Crystal record: Fe3PdO (Pm-3m)

This crystal was modelled from Fe3PdN (Pm-3m) by replacing N by O.

How was it computed?
Structure relaxed by r2SCAN in our DFT code. Also run on that structure: the hybrid HSE12 (VASP). Relaxed separately: PBEsol (our DFT code).

Computing times, on virtual CPUs of a shared AMD EPYC server
Method | k-points | One run
r2SCAN (our DFT code) | 11×11×11 | 39 s on 1 CPU
r2SCAN (VASP) | 11×11×11 | not given
PBEsol (our DFT code) | 11×11×11 | 29 s on 1 CPU
SCAN (VASP) | 11×11×11 | not given
MS-PBEl (VASP) | 11×11×11 | not given
HSE12 (VASP) | 6×6×6 | not given
RPA@PBEsol (VASP) | n/a | not given
PBEsol+DMFT (w2dynamics) | 16×16×16 | not given
One run is the wall time to compute the 5-atom cell from scratch, at fixed geometry with those k-points, plus any analysis of its bands, orbitals and charges, which differs between methods. The RPA's time for a cell covers about twenty starts of its program, on the primitive cell and several k-meshes, which count as one run. DMFT's k-points and times are for primitive cells, which can have fewer atoms, and one run covers its bands and all the iterations of its loop.

r2SCAN tends to overstate a metal's moments. HSE12 is a refit of the screened hybrid HSE06, with more exact exchange. The density of states is a broadened average over interpolated bands, and can be 20% or more from the value at the Fermi level itself. Bulk Fe3PdO was computed with parallel spins. At its relaxed geometry under PBEsol, the lower of two antiparallel starts ends about 165 meV per magnetic atom higher, and no other order was tried.

Where are the atoms?
The crystal is cubic (Pm-3m). Its primitive cell in extended XYZ format, in Å:
5
Lattice="3.8915 0 0 0 3.8915 0 0 0 3.8915" pbc="T T T"
O 1.946 1.946 1.946
Fe 0 1.946 1.946
Fe 1.946 0 1.946
Fe 1.946 1.946 0
Pd 0 0 0

What does the calculation predict?
Property | r2SCAN | HSE12 | PBEsol
Formation energy (eV/atom) | −0.307 | n/a | −0.296
Spin moment per atom (μB) | 1.75 | 2.09 | 1.57
Volume per atom (Å³) | 11.79 | n/a | 11.11
Bulk modulus (GPa) | n/a | n/a | 205
Density of states at E_F (states/eV per atom) | 0.79 | n/a | 0.83
Shear modulus (GPa) | n/a | n/a | 84

It has no band gap in r2SCAN, and the states at the Fermi level are mainly Fe d. The hybrid HSE06 in our DFT code has no result, as its electronic state failed the program's own checks. The hybrid HSE06 in the program VASP has no result, as it failed a test of convergence. Dynamical mean-field theory (PBEsol+DMFT in w2dynamics; U = 7.2 eV and J = 0.82 eV on Fe d; U = 5.2 eV and J = 0.7 eV on Pd d; a static U of 8 eV on O p) describes the paramagnet at 600 K. Such results depend on U and J, and some true Mott insulators stay metals. The paramagnet is a bad metal, in which d electrons of Fe scatter too strongly to form quasiparticles, so it has no mass enhancement. It has unscreened d moments of up to 2.5 μB.

What is known of its stability?
At 0 K, r2SCAN finds no imaginary vibration at the zone centre. The RPA's numerical error is about 5 meV per atom in a crystal with a clear gap and 15 in one without (40 in a magnetic metal), or at times three times that, so it doesn't resolve smaller differences. Its formation energies count from magnetic elements whose own energies can be 0.1 to 0.2 eV per atom off. In RPA@PBEsol (VASP), at the r2SCAN geometry and so with some strain energy, this crystal's formation energy from the elements is −0.393 eV/atom.